Trigonal Ag2CaGeCl6 from first principles

This crystal was built from Na2CaPbCl6 (R3) by replacing Na by Ag, then replacing Pb by Ge.

Structure relaxed by r2SCAN in our DFT code. Also run on that structure: the hybrid HSE06 (our DFT code). Relaxed separately: PBEsol (our DFT code).

Computing times, on virtual CPUs of a shared AMD EPYC server
Method | k-points | One run
r2SCAN (our DFT code) | 4×4×4 | 45 s on 1 CPU
PBEsol (our DFT code) | 4×4×4 | 26 s on 1 CPU
revTPSS (VASP) | 4×4×4 | not given
DD-RSH-CAM (our DFT code) | 3×3×3 | 90 s on 1 CPU
HSE06 (our DFT code) | 3×3×3 | 80 s on 1 CPU
HSE06+BSE (VASP) | 4×4×4 | not given
One run is the wall time to compute the 10-atom cell from scratch, at fixed geometry with those k-points, plus any analysis of its bands, orbitals and charges, which differs between methods. One run of DD-RSH-CAM (our DFT code) leaves out the run for its permittivity. Semilocal runs correct the energies, forces and stresses of HSE06 (our DFT code) for a coarse k-mesh, and a single run's time leaves them out. The time of a method with +BSE in its name includes its semilocal bands and screening, but not the run whose gap it borrows.

The HSE06 k-mesh is coarse, which can put its gap about 0.05 eV off.

The crystal is trigonal (R3). Its primitive cell in fractional coordinates:
a, b, c = 7.322, 7.322, 7.322 Å; α, β, γ = 56.03°, 56.03°, 56.03°
Ag 0.0095 0.0095 0.0095
Ag 0.5031 0.5031 0.5031
Cl 0.7027 0.0802 0.4103
Cl 0.0802 0.4103 0.7027
Cl 0.4103 0.7027 0.0802
Cl 0.903 0.5884 0.1963
Cl 0.5884 0.1963 0.903
Cl 0.1963 0.903 0.5884
Ca 0.3041 0.3041 0.3041
Ge 0.8077 0.8077 0.8077

Ca has 6 Cl at 2.74 to 2.75 Å; Ag has 6 Cl at 2.64 to 2.96 Å; Ge has 6 Cl at 2.65 to 2.71 Å.

Property | r2SCAN | HSE06 | PBEsol
Band gap (eV) | 3.58 | 4.51 | 2.86
Formation energy (eV/atom) | −1.310 | n/a | −1.146
Volume per atom (Å³) | 25.21 | n/a | 24.23
Mean static permittivity | 19.9 | n/a | 15.8
Bulk modulus (GPa) | n/a | n/a | 41
Harmonic-mean electron mass (m_e) | 1.529 | 1.810 | 1.249

In r2SCAN the gap is nearly direct; the valence edge is mainly Cl p and Ag d; the conduction edge is mainly Ag s. The hybrid DD-RSH-CAM in our DFT code disagrees on the band gap, giving 5.75 eV. Excitons were added by the Bethe-Salpeter equation (HSE06+BSE, in VASP), on r2SCAN bands moved rigidly to the gap of HSE06. In tests, such excitons' binding energies lay 10 to 90% above those of published calculations. The ions are held still. In a polar crystal their screening weakens the real binding, at times severalfold if it is well under 1 eV. The equation's k-mesh and limited bands can put its refractive index 5% off, or 10% near the absorption edge. HSE06's gap is often 1 to 3 eV too narrow in a wide-gap crystal, and about 1 eV in a thin film, which puts the excitons too low by as much, and an index up to 15% too high. In HSE06+BSE, the lowest direct exciton's binding energy is 0.97 eV, the lowest bright exciton's energy is 3.59 eV and the mean refractive index at 589 nm is 2.11. The binding energy counts from the smallest direct gap, and that exciton is bright.

At 0 K, r2SCAN finds no imaginary vibration at the zone centre.